Relaxed structures: Al8PAs5Sb2

One point defect at a time was put into Al8PAs5Sb2: As-on-Al antisite (site 8 of 8); Sb vacancy (site 1 of 2). The perfect cell has 48 atoms. Its lattice was held, and the atoms relaxed.

Al8PAs5Sb2 (Cm), relaxed in HSE06:
{"group": "Cm", "cell": {"a": 7.073, "b": 4.083, "c": 26.842, "beta": 95.05}, "sites": [["Al", "2a", 0.0035, 0, 0.0106], ["Al", "2a", 0.1241, 0.5, 0.8722], ["Al", "2a", 0.1253, 0, 0.3758], ["Al", "2a", 0.2503, 0, 0.7508], ["Al", "2a", 0.2513, 0.5, 0.254], ["Al", "2a", 0.3708, 0.5, 0.6124], ["Al", "2a", 0.3774, 0, 0.1323], ["Al", "2a", 0.497, 0, 0.4909], ["As", "2a", 0.0934, 0.5, 0.7802], ["As", "2a", 0.0945, 0, 0.2836], ["As", "2a", 0.2206, 0.5, 0.1619], ["As", "2a", 0.3402, 0.5, 0.5205], ["As", "2a", 0.3467, 0, 0.0401], ["P", "2a", 0.4673, 0, 0.402], ["Sb", "2a", 0.2172, 0, 0.6515], ["Sb", "2a", 0.4704, 0.5, 0.9113]]}

A neutral As-on-Al antisite (site 8 of 8) in Al8PAs5Sb2 (Cm), 48-atom cell, relaxed in HSE06:
48
Lattice="6.1252 -3.5364 -0.0006 0.0006 -7.0717 -0.0003 0.0016 2.3562 -26.738" pbc="T T T"
Al 0.003 -4.709 -26.362
Al 4.083 -4.709 -26.364
Al 2.043 -1.173 -26.357
As 2.043 -5.884 -25.596
As 0.002 -2.353 -25.598
As 4.083 -2.354 -25.598
Al 2.043 -5.884 -23.137
Al 0.005 -2.356 -23.138
Al 4.081 -2.356 -23.138
As 4.085 -7.069 -22.371
As 2.043 -3.532 -22.36
As 0.002 0.004 -22.371
Al 4.085 -7.071 -19.914
Al 2.043 -3.535 -19.907
Al 0.002 0.001 -19.914
As 6.125 -8.25 -19.141
As 4.087 -4.714 -19.141
As 2.043 -1.178 -19.141
Al 6.125 -8.251 -16.685
Al 4.087 -4.715 -16.685
Al 2.043 -1.181 -16.685
P 2.043 -5.894 -16.016
P 0.002 -2.359 -16.001
P 4.084 -2.359 -16.001
Al 2.043 -5.897 -13.65
Al 0.001 -2.361 -13.629
Al 4.085 -2.361 -13.63
As 4.078 -7.072 -12.866
As 2.043 -3.548 -12.867
As 0.008 0 -12.865
Al 4.068 -7.067 -10.416
Al 2.043 -3.563 -10.417
Al 0.019 0.005 -10.415
Sb 6.102 -8.242 -9.386
Sb 4.109 -4.706 -9.386
Sb 2.043 -1.214 -9.388
Al 6.122 -8.259 -6.747
Al 4.09 -4.723 -6.747
Al 2.043 -1.197 -6.75
As 2.044 -5.907 -6.184
As 0.002 -2.367 -5.904
As 4.084 -2.368 -5.904
As 2.042 -5.883 -3.415
Al 0.002 -2.353 -3.446
Al 4.082 -2.354 -3.446
Sb 4.107 -7.08 -2.275
Sb 2.042 -3.498 -2.263
Sb 6.101 -3.545 -2.274

A neutral As-on-Al antisite (site 8 of 8) in Al8PAs5Sb2 (Cm), 48-atom cell, relaxed in PBEsol:
48
Lattice="6.1153 -3.5307 -0.0006 0.0005 -7.0605 -0.0003 0.0018 2.3524 -26.6884" pbc="T T T"
Al 0.007 -4.701 -26.315
Al 4.072 -4.701 -26.316
Al 2.039 -1.177 -26.308
As 6.115 -5.88 -25.553
As 4.079 -2.35 -25.553
As 2.04 -5.88 -25.55
Al 2.04 -5.876 -23.093
Al 0.004 -2.353 -23.095
Al 4.074 -2.354 -23.095
As 4.078 -7.059 -22.331
As 2.039 -3.527 -22.319
As 0.001 0.002 -22.33
Al 4.078 -7.061 -19.877
Al 2.039 -3.531 -19.869
Al 0.001 0 -19.877
As 6.114 -8.238 -19.106
As 4.08 -4.708 -19.106
As 2.039 -1.177 -19.105
Al 6.114 -8.237 -16.653
Al 4.08 -4.707 -16.653
Al 2.039 -1.178 -16.653
P 2.04 -5.884 -15.991
P 0.002 -2.354 -15.974
P 4.077 -2.355 -15.974
Al 2.04 -5.887 -13.627
Al 0.001 -2.356 -13.605
Al 4.078 -2.357 -13.605
As 4.071 -7.06 -12.844
As 2.04 -3.542 -12.845
As 0.008 0.001 -12.844
Al 4.061 -7.053 -10.398
Al 2.04 -3.555 -10.399
Al 0.019 0.008 -10.397
Sb 6.094 -8.227 -9.359
Sb 4.102 -4.696 -9.359
Sb 2.04 -1.208 -9.362
Al 6.106 -8.241 -6.727
Al 4.092 -4.711 -6.728
Al 2.041 -1.204 -6.73
As 2.041 -5.898 -6.161
As 0.003 -2.364 -5.891
As 4.078 -2.364 -5.891
As 2.038 -5.873 -3.444
Al 0.002 -2.349 -3.438
Al 4.075 -2.35 -3.438
Sb 4.099 -7.068 -2.274
Sb 2.038 -3.493 -2.26
Sb 6.092 -3.538 -2.272

A neutral As-on-Al antisite (site 8 of 8) in Al8PAs5Sb2 (Cm), 48-atom cell, relaxed in r2SCAN:
48
Lattice="6.1249 -3.5362 -0.0002 0.0003 -7.072 -0.0001 0.0007 2.3569 -26.7365" pbc="T T T"
Al 0.002 -4.708 -26.357
Al 4.082 -4.708 -26.358
Al 2.042 -1.171 -26.351
As 2.042 -5.883 -25.59
As 0.002 -2.352 -25.593
As 4.082 -2.353 -25.593
Al 2.042 -5.883 -23.133
Al 0.004 -2.355 -23.135
Al 4.08 -2.355 -23.135
As 4.084 -7.068 -22.369
As 2.042 -3.531 -22.358
As 0.001 0.005 -22.369
Al 4.084 -7.07 -19.914
Al 2.042 -3.534 -19.907
Al 0.001 0.002 -19.914
As 6.124 -8.25 -19.143
As 4.086 -4.714 -19.143
As 2.042 -1.177 -19.142
Al 6.124 -8.251 -16.689
Al 4.086 -4.715 -16.689
Al 2.042 -1.18 -16.689
P 2.042 -5.894 -16.015
P 0.001 -2.358 -16.001
P 4.084 -2.358 -16.001
Al 2.042 -5.897 -13.648
Al 0.001 -2.361 -13.628
Al 4.084 -2.361 -13.628
As 4.077 -7.072 -12.865
As 2.042 -3.548 -12.866
As 0.007 0 -12.865
Al 4.067 -7.068 -10.417
Al 2.042 -3.563 -10.419
Al 0.018 0.005 -10.417
Sb 6.101 -8.243 -9.383
Sb 4.108 -4.706 -9.384
Sb 2.042 -1.214 -9.386
Al 6.12 -8.259 -6.743
Al 4.09 -4.723 -6.743
Al 2.042 -1.199 -6.746
As 2.043 -5.909 -6.19
As 0.001 -2.368 -5.902
As 4.083 -2.369 -5.902
As 2.042 -5.882 -3.418
Al 0.002 -2.353 -3.448
Al 4.081 -2.353 -3.448
Sb 4.112 -7.083 -2.273
Sb 2.042 -3.492 -2.261
Sb 6.096 -3.547 -2.272

A neutral Sb vacancy (site 1 of 2) in Al8PAs5Sb2 (Cm), 48-atom cell, spin-polarized, relaxed in HSE06:
47
Lattice="6.1252 -3.5364 -0.0006 0.0006 -7.0717 -0.0003 0.0016 2.3562 -26.738" pbc="T T T"
Al 4.091 -4.753 -26.493
Al 2.038 -1.217 -26.493
Al 0.002 2.306 -26.497
As 2.048 -5.929 -25.689
As 0.002 -2.4 -25.692
As 4.082 -2.393 -25.689
Al 2.045 -5.9 -23.21
Al 0.002 -2.365 -23.212
Al 4.084 -2.364 -23.21
As 4.086 -7.075 -22.405
As 2.042 -3.539 -22.405
As 0.001 -0.002 -22.404
Al 4.087 -7.043 -19.928
Al 2.041 -3.507 -19.928
Al 0.001 0.031 -19.924
As 0.001 -4.679 -19.111
As 4.082 -4.681 -19.126
As 2.045 -1.145 -19.125
Al 4.08 -4.65 -16.649
Al 0.001 -4.649 -16.628
Al 2.047 -1.114 -16.649
P 2.045 -5.834 -15.924
P 0.001 -2.266 -15.938
P 4.082 -2.298 -15.924
Al 0.001 -2.242 -13.552
Al 2.025 -5.797 -13.533
Al 4.102 -2.261 -13.533
As 4.107 -6.977 -12.766
As 2.02 -3.441 -12.765
As 0.001 0.14 -12.635
Al 4.617 -7.115 -10.339
Al 1.509 -3.581 -10.338
Al 0.001 0.397 -10.106
Sb 3.948 -4.642 -9.406
Sb 2.179 -1.107 -9.405
Al 0.001 -4.931 -6.782
Al 4.063 -4.836 -6.756
Al 2.064 -1.3 -6.756
As 0.001 -2.52 -6.049
As 2.05 -6.032 -5.924
As 4.078 -2.496 -5.924
Al 2.036 -5.979 -3.458
Al 0.001 -2.466 -3.548
Al 4.092 -2.444 -3.458
Sb 4.097 -7.148 -2.427
Sb 2.031 -3.612 -2.426
Sb 0.001 -0.115 -2.433

A neutral Sb vacancy (site 1 of 2) in Al8PAs5Sb2 (Cm), 48-atom cell, spin-polarized, relaxed in PBEsol:
47
Lattice="6.1153 -3.5307 -0.0006 0.0005 -7.0605 -0.0003 0.0018 2.3524 -26.6884" pbc="T T T"
Al 0.002 -4.712 -26.441
Al 4.077 -4.71 -26.443
Al 2.041 -1.179 -26.442
As 2.041 -5.887 -25.64
As 6.117 -5.887 -25.644
As 4.078 -2.357 -25.64
Al 2.041 -5.885 -23.161
Al 0.002 -2.354 -23.163
Al 4.078 -2.355 -23.161
As 4.08 -7.062 -22.36
As 2.039 -3.532 -22.36
As 0.002 0 -22.36
Al 4.081 -7.062 -19.882
Al 2.038 -3.531 -19.882
Al 0.002 0.003 -19.881
As 0.002 -4.706 -19.067
As 4.079 -4.707 -19.086
As 2.04 -1.176 -19.086
Al 0.003 -4.705 -16.583
Al 4.079 -4.705 -16.609
Al 2.041 -1.175 -16.609
P 2.053 -5.889 -15.896
P 4.068 -2.358 -15.896
P 0.002 -2.337 -15.896
Al 2.036 -5.878 -13.505
Al 0.003 -2.354 -13.504
Al 4.085 -2.347 -13.505
As 4.104 -7.071 -12.689
As 2.017 -3.54 -12.691
As 0.003 0.033 -12.683
Al 4.542 -7.32 -10.229
Al 1.578 -3.792 -10.234
Al 0.004 0.537 -10.221
Sb 4.077 -4.702 -9.447
Sb 2.043 -1.175 -9.447
Al 4.075 -4.713 -6.802
Al 2.038 -1.183 -6.802
Al 6.112 -8.248 -6.679
As 2.048 -5.896 -5.97
As 6.114 -5.879 -5.975
As 4.063 -2.367 -5.968
Al 2.03 -5.883 -3.492
Al 6.114 -5.897 -3.496
Al 4.083 -2.354 -3.49
Sb 4.075 -7.063 -2.425
Sb 2.038 -3.533 -2.425
Sb 6.115 -3.537 -2.425

A neutral Sb vacancy (site 1 of 2) in Al8PAs5Sb2 (Cm), 48-atom cell, spin-polarized, relaxed in r2SCAN:
47
Lattice="6.1249 -3.5362 -0.0002 0.0003 -7.072 -0.0001 0.0007 2.3569 -26.7365" pbc="T T T"
Al 4.088 -4.748 -26.483
Al 2.037 -1.212 -26.483
Al 6.125 -1.223 -26.487
As 2.045 -5.924 -25.682
As 6.125 -5.931 -25.684
As 4.08 -2.388 -25.682
Al 2.043 -5.899 -23.206
Al 0.001 -2.364 -23.207
Al 4.083 -2.363 -23.206
As 4.085 -7.074 -22.404
As 2.041 -3.538 -22.404
As 0.001 -0.001 -22.403
Al 4.086 -7.047 -19.929
Al 2.041 -3.511 -19.929
Al 0.001 0.027 -19.926
As 0.001 -4.684 -19.116
As 4.082 -4.686 -19.131
As 2.045 -1.149 -19.13
Al 4.081 -4.658 -16.657
Al 2.047 -1.122 -16.657
Al 0.002 -4.657 -16.637
P 2.046 -5.842 -15.931
P 0.001 -2.275 -15.943
P 4.082 -2.306 -15.931
Al 0.001 -2.255 -13.556
Al 2.027 -5.809 -13.54
Al 4.101 -2.273 -13.54
As 4.107 -6.99 -12.769
As 2.021 -3.454 -12.77
As 0.001 0.127 -12.651
Al 4.601 -7.141 -10.339
Al 1.529 -3.602 -10.34
Al 0 0.433 -10.129
Sb 3.972 -4.648 -9.405
Sb 2.156 -1.11 -9.405
Al 6.124 -8.448 -6.757
Al 4.063 -4.824 -6.75
Al 2.06 -1.288 -6.749
As 6.124 -6.039 -6.032
As 2.049 -6.019 -5.919
As 4.074 -2.484 -5.919
Al 2.035 -5.971 -3.455
Al 6.124 -5.989 -3.535
Al 4.087 -2.435 -3.455
Sb 4.094 -7.141 -2.418
Sb 2.029 -3.605 -2.418
Sb 6.124 -3.638 -2.424
